Computed properties of W4NbMoGe4Si8 (Amm2)

This crystal was derived from W2MoGe2Si4 (Fmm2; itself made from WSi2 by substitution) by replacing 50% of the Mo by Nb in an ordered pattern.

How was it computed?
Structure relaxed by r2SCAN in the program VASP. Relaxed separately: PBEsol (VASP) and the machine-learned potential SevenNet-0.

Computing times, on virtual CPUs of a shared Intel Xeon server
Method | k-points | One run
r2SCAN (VASP) | 7×5×5 | not given
r2SCAN (GPAW) | 7×5×5 | 22 min on 8 CPUs
PBEsol (VASP) | 7×5×5 | not given
rSCAN (VASP) | 7×5×5 | not given
SevenNet-0 | n/a | under 1 s on 1 CPU
One run is the wall time to compute the 18-atom cell from scratch, at fixed geometry with those k-points, plus any analysis of its bands, orbitals and charges, which differs between methods.

The density of states is a broadened average over interpolated bands, and can be 20% or more from the value at the Fermi level itself.

What does the calculation predict?
Property | r2SCAN | PBEsol | SevenNet-0
Formation energy (eV/atom) | −0.202 | −0.349 | −0.308
Volume per atom (Å³) | 14.14 | 14.04 | 14.53
Bulk modulus (GPa) | n/a | n/a | 189
Density of states within 0.4 eV of E_F (states/eV per atom) | 0.22 | 0.24 | n/a

It has no band gap in r2SCAN.

What is known of its stability?
At 0 K, SevenNet-0 finds no imaginary vibration in a supercell of 36 atoms.

Where are the atoms?
The crystal is orthorhombic (Amm2). Its primitive cell in POSCAR format:
W4NbMoGe4Si8
1.0
0 4.6089 0
6.9117 0 3.9956
6.9117 0 -3.9956
Si Ge Nb Mo W
8 4 1 1 4
Direct
0 0.661 0.3351
0.5 0.1633 0.8351
0 0.3351 0.661
0.5 0.8351 0.1633
0 0.9995 0.6707
0.5 0.4977 0.1728
0 0.6707 0.9995
0.5 0.1728 0.4977
0.5 0.833 0.4994
0 0.3332 0.0009
0.5 0.4994 0.833
0 0.0009 0.3332
0.5 0.8345 0.8345
0 0.3355 0.3355
0 0.9983 0.9983
0.5 0.4981 0.4981
0 0.6659 0.6659
0.5 0.166 0.166